Hexagonal Cs6AgAuSe2 from first principles

Cs6AgAuSe2 was derived from Cs3AuO (P63/mmc) by replacing 50% of the Au by Ag in an ordered pattern, then replacing O by Se.

Structure relaxed by HSE06 in the program VASP. Relaxed separately: r2SCAN (VASP), SCAN (VASP) and TM (VASP).

Computing times, on virtual CPUs of a shared Intel Xeon server
Method | k-points | One run
HSE06 (VASP) | 2×2×2 | 6.4 min on 8 CPUs
r2SCAN (VASP) | 4×4×4 | 5.2 min on 2 CPUs
SCAN (VASP) | 4×4×4 | 5.1 min on 8 CPUs
TM (VASP) | 4×4×4 | 8 min on 16 CPUs
DD-r2SCANH (VASP) | 2×2×2 | 3.6 min on 6 CPUs
One run is the wall time to compute the 10-atom cell from scratch, at fixed geometry with those k-points, plus any analysis of its bands, orbitals and charges, which differs between methods. One run of DD-r2SCANH (VASP) leaves out the run for its permittivity. Semilocal runs correct the energies, forces and stresses of HSE06 (VASP) for a coarse k-mesh, and a single run's time leaves them out.

A machine-learned potential finds that this structure, once disturbed, distorts and gains at least 60 meV per atom. TM is Tao and Mo's meta-GGA, which comes from an expansion of the density matrix. TM typically makes a semiconductor's gap 1.0 eV too narrow. The HSE06 k-mesh is coarse, which can put its gap about 0.05 eV off.

The crystal is hexagonal (P-6m2). Its primitive cell in extended XYZ format, in Å:
10
Lattice="8.847 0 0 -4.4235 7.6617 0 0 0 9.0136" pbc="T T T"
Se 0 0 4.512
Se 0 0 9.008
Cs 4.424 5.132 6.76
Cs 0 2.525 2.253
Cs -2.236 6.399 2.253
Cs 6.656 1.265 6.76
Cs 2.191 1.265 6.76
Cs 2.236 6.399 2.253
Ag 0 5.108 6.76
Au 4.424 2.554 2.253

Property | HSE06 | r2SCAN | SCAN | TM
Band gap (eV) | 2.17 | 1.94 | 1.94 | 1.49
Formation energy (eV/atom) | −0.602 | −0.645 | −0.638 | −0.433
Volume per atom (Å³) | 61.10 | 56.96 | 56.10 | 53.32
Harmonic-mean electron mass (m_e) | n/a | 0.579 | n/a | 0.565
Harmonic-mean hole mass (m_e) | n/a | 2.92 | n/a | 2.29

The hybrid DD-r2SCANH in the program VASP disagrees on the band gap, giving 3.08 eV. The machine-learned potential SevenNet-l3i5 has no result, as it relaxes the crystal to another structure.

At 0 K, PBEsol in the program VASP finds it unstable, with imaginary vibration at the zone centre (down to 26i cm⁻¹).